K3Ag3Sb2 (R-3m)

The starting structure is a calculated one, made by putting other elements into a structure from the Materials Project or the Crystallography Open Database and relaxing it with the learned potential PET-OMat.

Method
We optimised the atoms and lattice with plane-wave r2SCAN in our DFT code, keeping the symmetry. We then ran the hybrid HSE06 (VASP) on the result. For comparison we relaxed it with PBEsol (our DFT code).

Computing times, on virtual CPUs of a shared AMD EPYC server
Method | k-points | One run
r2SCAN (our DFT code) | 5×5×5 | 45 s on 1 CPU
PBEsol (our DFT code) | 5×5×5 | 20 s on 1 CPU
r2SCAN+D3(BJ) (VASP) | 5×5×5 | not given
HSE06 (VASP) | 3×3×3 | not given
DSH (VASP) | 3×3×3 | not given
One run is the wall time to compute the 8-atom cell from scratch, at fixed geometry with those k-points, plus any analysis of its bands, orbitals and charges, which differs between methods. One run of DSH (VASP) leaves out the run for its permittivity.

Spin-orbit coupling is left out of the properties listed below, though the crystal holds Sb.

Structure
The crystal is trigonal (R-3m). Its primitive cell in extended XYZ format, in Å:
8
Lattice="3.0742 5.3246 0 -3.0742 5.3246 0 0 -3.5498 7.5964" pbc="T T T"
K 0 0 0
K 0 3.55 1.811
K 0 3.55 5.786
Ag 0 -1.775 3.798
Ag 1.537 0.887 3.798
Ag -1.537 0.887 3.798
Sb 0 0 5.863
Sb 0 7.099 1.734

Properties
Property | Method and value
Band gap (eV) | r2SCAN gives 1.46, HSE06 gives 1.77, PBEsol gives 1.09
Formation energy (eV/atom) | r2SCAN gives −0.427, PBEsol gives −0.315
Volume per atom (Å³) | r2SCAN gives 31.09, PBEsol gives 29.87
Mean static permittivity | r2SCAN gives 12.5
Bulk modulus (GPa) | PBEsol gives 22
Harmonic-mean electron mass (m_e) | r2SCAN gives 0.285, PBEsol gives 0.239

In r2SCAN the gap is direct; the valence edge is mainly Sb p and Ag d. HLE16 in the program VASP disagrees on the harmonic-mean electron mass, giving 0.470 m_e.

Stability
At 0 K, r2SCAN finds no imaginary vibration at the zone centre.